Relaxed structures: ZrTiN2

The crystal structure of ZrTiN2 was changed from P2/m to P4/mmm or R-3m. The composition was held, and the atoms and the lattice relaxed within each structure's symmetry.

ZrTiN2 (P2/m), relaxed in PBE (Quantum ESPRESSO):
{"group": "P2/m", "cell": {"a": 5.426, "b": 3.137, "c": 10.404, "beta": 99.95}, "sites": [["N", "2m", 0.1357, 0, 0.3821], ["N", "2m", 0.3715, 0, 0.1358], ["N", "2n", 0.1155, 0.5, 0.8673], ["N", "2n", 0.3806, 0.5, 0.6156], ["Ti", "1f", 0, 0.5, 0.5], ["Ti", "1g", 0.5, 0, 0.5], ["Ti", "2n", 0.2521, 0.5, 0.2582], ["Zr", "1a", 0, 0, 0], ["Zr", "1e", 0.5, 0.5, 0], ["Zr", "2m", 0.2467, 0, 0.7408]]}

ZrTiN2 (R-3m), relaxed in PBE (Quantum ESPRESSO):
{"group": "R-3m", "cell": {"a": 3.138, "c": 15.297}, "sites": [["N", "6c", 0, 0, 0.2556], ["Ti", "3a", 0, 0, 0], ["Zr", "3b", 0, 0, 0.5]]}
